Computed properties of Cu4Te2As4SeS (Pm)

Cu4Te2As4SeS was modelled from Cu2TeAs2S (Pmn21; itself made from CuAsS by substitution) by replacing 50% of the S by Se in an ordered pattern.

How was it computed?
We optimised the atoms and lattice with plane-wave PBEsol in GPAW, keeping the symmetry. We then ran LAK (VASP) on the result. For comparison we relaxed it with the machine-learned potential SevenNet-0.

Computing times, on virtual CPUs of a shared server
Method | k-points | One run
PBEsol (GPAW) | 8×3×5 | 3 min on 8 CPUs
LAK (VASP) | 8×3×5 | not given
SevenNet-0 | n/a | under 1 s on 1 CPU
One run is the wall time to compute the 12-atom cell from scratch, at fixed geometry with those k-points, plus any analysis of its bands, orbitals and charges, which differs between methods.

The density of states is a broadened average over interpolated bands, and can be 20% or more from the value at the Fermi level itself. The formation energy's elemental references include the S8 molecule.

What does the calculation predict?
Formation energy (eV/atom): PBEsol gives −0.063, SevenNet-0 gives −0.094
Volume per atom (Å³): PBEsol gives 22.07, SevenNet-0 gives 23.19
Bulk modulus (GPa): SevenNet-0 gives 50
Density of states within 0.4 eV of E_F (states/eV per atom): PBEsol gives 0.17, LAK gives 0.13

It has no band gap in PBEsol.

What is known of its stability?
At 0 K, SevenNet-0 finds no imaginary vibration in a supercell of 48 atoms.

Where are the atoms?
The crystal is monoclinic (Pm). Its primitive cell in extended XYZ format, in Å:
12
Lattice="0 4.0093 0 11.8636 0 -0.0041 0.0019 0 -5.5672" pbc="T T T"
Se 5.056 2.005 -3.592
S 6.913 0 -0.815
Cu 5.141 0 -2.248
Cu 6.826 2.005 -5.278
Cu 1.077 2.005 -3.365
Cu 10.737 0 -0.595
As 8.454 2.005 -3.501
As 3.356 0 -0.685
As 2.924 2.005 -4.768
As 8.883 0 -2
Te 10.798 2.005 -4.686
Te 1.027 0 -1.895